Relaxed structures: Ta8Co

Films of Ta8Co with (110) faces were cut to different thicknesses. Each has the bulk's composition, and bare surfaces. The in-plane lattice was held at the bulk's, and all atoms relaxed.

The (110) surface of Ta8Co (I4/mmm), 6.8 Å film, relaxed in r2SCAN:
9
Lattice="3.3211 0 0 -1.6606 6.8112 0 0 0 17.4731" pbc="T T F"
Ta 1.661 2.29 6.498
Ta 0 4.522 6.498
Ta 0 0 6.716
Co 1.661 0 8.737
Ta 0 2.211 8.737
Ta 1.661 4.601 8.737
Ta 0 0 10.757
Ta 1.661 2.29 10.975
Ta 0 4.522 10.975

The (110) surface of Ta8Co (I4/mmm), 6.8 Å film, relaxed in PBEsol:
9
Lattice="3.3003 0 0 -1.6501 6.7636 0 0 0 17.4731" pbc="T T F"
Ta 1.65 2.269 6.516
Ta 0 4.494 6.516
Ta 0 0 6.703
Co 1.65 0 8.737
Ta 0 2.187 8.737
Ta 1.65 4.577 8.737
Ta 0 0 10.77
Ta 1.65 2.269 10.957
Ta 0 4.494 10.957

The (110) surface of Ta8Co (I4/mmm), 13.5 Å film, relaxed in r2SCAN:
18
Lattice="3.3211 0 0 -1.6606 6.8112 0 0 0 24.2342" pbc="T T F"
Ta 1.661 2.292 6.494
Ta 0 4.519 6.494
Ta 0 0 6.722
Co 1.661 0 8.677
Ta 0 2.21 8.709
Ta 1.661 4.601 8.709
Ta 0 0 10.927
Ta 1.661 2.238 10.968
Ta 0 4.573 10.968
Ta 1.661 0 13.307
Ta 0 2.238 13.266
Ta 1.661 4.573 13.266
Ta 1.661 2.21 15.526
Ta 0 4.601 15.526
Co 0 0 15.557
Ta 1.661 0 17.512
Ta 0 2.292 17.74
Ta 1.661 4.519 17.74

The (110) surface of Ta8Co (I4/mmm), 13.5 Å film, relaxed in PBEsol:
18
Lattice="3.3003 0 0 -1.6501 6.7636 0 0 0 24.2342" pbc="T T F"
Ta 1.65 2.271 6.53
Ta 0 4.492 6.53
Ta 0 0 6.74
Co 1.65 0 8.709
Ta 0 2.191 8.73
Ta 1.65 4.573 8.73
Ta 0 0 10.934
Ta 1.65 2.224 10.974
Ta 0 4.539 10.974
Ta 1.65 0 13.301
Ta 0 2.224 13.261
Ta 1.65 4.539 13.261
Co 0 0 15.526
Ta 1.65 2.191 15.504
Ta 0 4.573 15.504
Ta 1.65 0 17.494
Ta 0 2.271 17.704
Ta 1.65 4.492 17.704

The (110) surface of Ta8Co (I4/mmm), 20.3 Å film, relaxed in r2SCAN:
27
Lattice="3.3211 0 0 -1.6606 6.8112 0 0 0 30.9954" pbc="T T F"
Ta 1.661 2.291 6.473
Ta 0 4.52 6.473
Ta 0 0 6.698
Co 1.661 0 8.655
Ta 0 2.209 8.685
Ta 1.661 4.602 8.685
Ta 0 0 10.914
Ta 1.661 2.239 10.942
Ta 0 4.572 10.942
Ta 0 2.251 13.24
Ta 1.661 4.56 13.24
Ta 1.661 0 13.309
Co 0 0 15.498
Ta 1.661 2.202 15.498
Ta 0 4.61 15.498
Ta 1.661 0 17.687
Ta 0 2.251 17.756
Ta 1.661 4.56 17.756
Ta 0 0 20.081
Ta 1.661 2.239 20.054
Ta 0 4.572 20.054
Co 1.661 0 22.341
Ta 0 2.209 22.31
Ta 1.661 4.602 22.31
Ta 0 0 24.297
Ta 1.661 2.291 24.522
Ta 0 4.52 24.522

The (110) surface of Ta8Co (I4/mmm), 20.3 Å film, relaxed in PBEsol:
27
Lattice="3.3003 0 0 -1.6501 6.7636 0 0 0 30.9954" pbc="T T F"
Ta 1.65 2.27 6.529
Ta 0 4.494 6.529
Ta 0 0 6.736
Co 1.65 0 8.709
Ta 0 2.19 8.728
Ta 1.65 4.574 8.728
Ta 0 0 10.939
Ta 1.65 2.223 10.968
Ta 0 4.541 10.968
Ta 1.65 0 13.321
Ta 0 2.235 13.258
Ta 1.65 4.529 13.258
Co 0 0 15.498
Ta 1.65 2.187 15.498
Ta 0 4.577 15.498
Ta 1.65 0 17.675
Ta 0 2.235 17.737
Ta 1.65 4.529 17.737
Ta 1.65 2.223 20.027
Ta 0 4.541 20.027
Ta 0 0 20.056
Co 1.65 0 22.287
Ta 0 2.19 22.267
Ta 1.65 4.574 22.267
Ta 0 0 24.259
Ta 1.65 2.27 24.466
Ta 0 4.494 24.466
